Crystal record: Mn2ZnGa (I4/mmm)

This crystal was derived from Fe2ZnGa (I4/mmm) by replacing Fe by Mn.

Our DFT code relaxed the cell in PBEsol, with our DFT code's soft PAW datasets, plane waves to 420 eV, Gaussian smearing of 0.1 eV. That geometry also served for the hybrid HSE06 (our DFT code) and r2SCAN (VASP). A copy was also relaxed with the machine-learned potential PET-OMat-S.

Computing times, on virtual CPUs of a shared AMD EPYC server
Method | k-points | One run
PBEsol (our DFT code) | 9×9×2 | 74 s on 1 CPU
r2SCAN (VASP) | 9×9×2 | not given
HSE06 (our DFT code) | 9×9×2 | 1.7 min on 16 CPUs
HISS (our DFT code) | 9×9×2 | 47 s on 16 CPUs
PET-OMat-S | n/a | under 1 s on 1 CPU
PBEsol+DMFT (w2dynamics) | 10×10×10 | not given
One run is the wall time to compute the 16-atom cell from scratch, at fixed geometry with those k-points, plus any analysis of its bands, orbitals and charges, which differs between methods. DMFT's k-points and times are for primitive cells, which can have fewer atoms, and one run covers its bands and all the iterations of its loop.

The formation energy's elemental references include antiferromagnetic fcc Mn. HSE06 tends to make a metal's bands too wide and its moments too large, so a GGA is often nearer to measurement. The density of states is a broadened average over interpolated bands, and can be 20% or more from the value at the Fermi level itself. Bulk Mn2ZnGa was computed with one antiparallel order, which can lower its symmetry. At its relaxed geometry under PBEsol, the parallel order ends about 20 meV per magnetic atom higher, and no other order was tried.

Property | Method and value
Formation energy (eV/atom) | PBEsol gives 0.009, PET-OMat-S gives −0.040
Volume per atom (Å³) | PBEsol gives 12.52, PET-OMat-S gives 13.41
Bulk modulus (GPa) | PBEsol gives 136, PET-OMat-S gives 89
Density of states within 0.4 eV of E_F (states/eV per atom) | PBEsol gives 0.86, HSE06 gives 0.41, r2SCAN gives 0.68
Shear modulus (GPa) | PBEsol gives 42, PET-OMat-S gives 40

It has no band gap in PBEsol, and the states at the Fermi level are mainly Mn d. It has none in HSE06 or HISS either. Dynamical mean-field theory (PBEsol+DMFT in w2dynamics; U = 6 eV and J = 0.76 eV on Mn d) describes the paramagnet at 600 K. Such results depend on U and J. The paramagnet is a bad metal, in which d electrons of Mn scatter too strongly to form quasiparticles, so it has no mass enhancement. It has unscreened d moments of up to 2.2 μB.

At 0 K, PBEsol finds no imaginary vibration at the zone centre.

The crystal is tetragonal (I4/mmm). Its 16-atom cell in POSCAR format:
Mn2ZnGa
1.0
0 -3.5551 0
-3.5551 0 0
0 0 -15.8542
Mn Zn Ga
8 4 4
Direct
0.5 0 0
0 0.5 0
0.5 0.5 0.3823
0 0 0.1177
0 0.5 0.5
0.5 0 0.5
0 0 0.8823
0.5 0.5 0.6177
0 0.5 0.25
0.5 0 0.25
0.5 0 0.75
0 0.5 0.75
0.5 0.5 0.1162
0 0 0.3838
0 0 0.6162
0.5 0.5 0.8838